Relaxed structures: TaVNb2S8

Biaxial strain was applied to a sheet of TaVNb2S8 in its plane. Positive strain is tensile. Only the atoms relaxed in the strained cells.

A sheet of TaVNb2S8, spin-polarized, relaxed in PBE (VASP):
12
Lattice="-3.3587 5.8213 0 -3.3587 -5.8213 0 0 0 16.0647" pbc="T T F"
S -3.359 -3.935 6.536
S -5.073 -0.943 6.538
S -1.645 -0.943 6.538
S -3.359 1.929 6.485
Nb -1.679 -2.911 8.032
Ta -3.359 0 8.032
V 0 0 8.032
Nb -1.679 2.911 8.032
S -5.073 0.943 9.526
S -1.645 0.943 9.526
S -3.359 3.935 9.528
S -3.359 -1.929 9.58

A sheet of TaVNb2S8, -2.4% biaxial strain in its plane, spin-polarized, relaxed in PBE (VASP):
12
Lattice="-3.2781 5.6816 0 -3.2781 -5.6816 0 0 0 16.0647" pbc="T T F"
S -3.278 1.884 6.449
S -3.278 -3.85 6.504
S -4.962 -0.916 6.507
S -1.594 -0.916 6.507
Nb -1.639 -2.841 8.032
Ta -3.278 0 8.032
V 0 0 8.032
Nb -1.639 2.841 8.032
S -3.278 -1.884 9.616
S -4.962 0.916 9.558
S -1.594 0.916 9.558
S -3.278 3.85 9.561

A sheet of TaVNb2S8, -1.2% biaxial strain in its plane, spin-polarized, relaxed in PBE (VASP):
12
Lattice="-3.3184 5.7515 0 -3.3184 -5.7515 0 0 0 16.0647" pbc="T T F"
S -3.318 -3.893 6.52
S -5.018 -0.929 6.523
S -1.619 -0.929 6.523
S -3.318 1.906 6.467
Nb -1.659 -2.876 8.032
Ta -3.318 0 8.032
V 0 0 8.032
Nb -1.659 2.876 8.032
S -5.018 0.929 9.542
S -1.619 0.929 9.542
S -3.318 3.893 9.545
S -3.318 -1.906 9.597

A sheet of TaVNb2S8, +1.2% biaxial strain in its plane, spin-polarized, relaxed in PBE (VASP):
12
Lattice="-3.399 5.8912 0 -3.399 -5.8912 0 0 0 16.0647" pbc="T T F"
S -3.399 1.951 6.503
S -3.399 -3.977 6.553
S -5.128 -0.957 6.555
S -1.67 -0.957 6.555
Nb -1.699 -2.946 8.032
Ta -3.399 0 8.032
V 0 0 8.032
Nb -1.699 2.946 8.032
S -5.128 0.957 9.51
S -1.67 0.957 9.51
S -3.399 3.977 9.511
S -3.399 -1.951 9.562

A sheet of TaVNb2S8, +2.4% biaxial strain in its plane, spin-polarized, relaxed in PBE (VASP):
12
Lattice="-3.4393 5.961 0 -3.4393 -5.961 0 0 0 16.0647" pbc="T T F"
S -3.439 1.974 6.521
S -3.439 -4.017 6.57
S -5.182 -0.971 6.571
S -1.697 -0.971 6.571
Nb -1.72 -2.981 8.032
Ta -3.439 0 8.032
V 0 0 8.032
Nb -1.72 2.981 8.032
S -3.439 -1.974 9.544
S -5.182 0.971 9.494
S -1.697 0.971 9.494
S -3.439 4.017 9.494
